Relaxed structures: YPtGa3

Films of YPtGa3 with (100) faces were cut to different thicknesses. Each has the bulk's composition, and bare surfaces. The in-plane lattice was held at the bulk's, and all atoms relaxed.

The (100) surface of YPtGa3 (I-4m2), 4.1 Å film, relaxed in PBEsol:
10
Lattice="4.0468 0 0 0 10.8406 0 0 0 15.0274" pbc="T T F"
Ga 2.023 9.597 5.977
Ga 2.023 1.524 6.127
Ga 0 7.903 6.342
Pt 0 2.754 6.926
Y 2.023 5.324 7.185
Y 0 10.745 7.843
Pt 2.023 8.174 8.102
Ga 2.023 2.483 8.685
Ga 0 6.944 8.901
Ga 0 4.176 9.05

The (100) surface of YPtGa3 (I-4m2), 6.1 Å film, relaxed in PBEsol:
15
Lattice="4.0468 0 0 0 10.8406 0 0 0 17.0548" pbc="T T F"
Ga 0 7.911 6.027
Ga 2.023 1.17 6.231
Ga 2.023 9.423 6.208
Y 2.023 5.73 6.672
Pt 0 2.337 7.044
Ga 2.023 2.957 8.527
Ga 0 4.523 8.527
Ga 0 7.035 8.527
Pt 2.023 8.443 8.527
Y 0 10.626 8.527
Pt 0 2.337 10.011
Y 2.023 5.73 10.383
Ga 2.023 1.17 10.824
Ga 2.023 9.423 10.847
Ga 0 7.911 11.028

The (100) surface of YPtGa3 (I-4m2), 8.1 Å film, relaxed in PBEsol:
20
Lattice="4.0468 0 0 0 10.8406 0 0 0 19.0822" pbc="T T F"
Ga 2.023 1.371 6.067
Ga 0 7.82 6.286
Ga 2.023 9.548 6.257
Pt 0 2.686 6.729
Y 2.023 5.447 6.794
Y 0 10.83 8.237
Pt 2.023 8.187 8.332
Ga 2.023 2.737 8.395
Ga 0 4.273 8.733
Ga 0 6.725 8.679
Ga 2.023 9.693 10.35
Ga 2.023 1.304 10.403
Ga 0 8.157 10.687
Pt 0 2.767 10.751
Y 2.023 5.41 10.846
Y 0 0.027 12.289
Pt 2.023 8.106 12.353
Ga 2.023 2.399 12.796
Ga 0 4.128 12.825
Ga 0 6.791 13.015
